Relaxed structures: TaNbC2

Biaxial strain was applied to TaNbC2 in the (0001) plane. Positive strain is tensile. The atoms and the rest of the lattice relaxed, so that the only stress is the imposed one.

TaNbC2 (P-6m2), -0.8% biaxial strain in the (0001) plane, relaxed in LDA:
{"group": "P-6m2", "cell": {"a": 2.984, "c": 5.7}, "sites": [["C", "2h", "1/3", "2/3", 0.2486], ["Nb", "1f", "2/3", "1/3", 0.5], ["Ta", "1e", "2/3", "1/3", 0]]}

TaNbC2 (P-6m2), -1.6% biaxial strain in the (0001) plane, relaxed in LDA:
{"group": "P-6m2", "cell": {"a": 2.96, "c": 5.721}, "sites": [["C", "2h", "1/3", "2/3", 0.2488], ["Nb", "1f", "2/3", "1/3", 0.5], ["Ta", "1e", "2/3", "1/3", 0]]}

TaNbC2 (P-6m2), -2.4% biaxial strain in the (0001) plane, relaxed in LDA:
{"group": "P-6m2", "cell": {"a": 2.936, "c": 5.744}, "sites": [["C", "2h", "1/3", "2/3", 0.2489], ["Nb", "1f", "2/3", "1/3", 0.5], ["Ta", "1e", "2/3", "1/3", 0]]}

TaNbC2 (P-6m2), -2.4% biaxial strain in the (0001) plane, other dimensions held, relaxed in LDA:
{"group": "P-6m2", "cell": {"a": 2.936, "c": 5.682}, "sites": [["C", "2h", "1/3", "2/3", 0.2489], ["Nb", "1f", "2/3", "1/3", 0.5], ["Ta", "1e", "2/3", "1/3", 0]]}
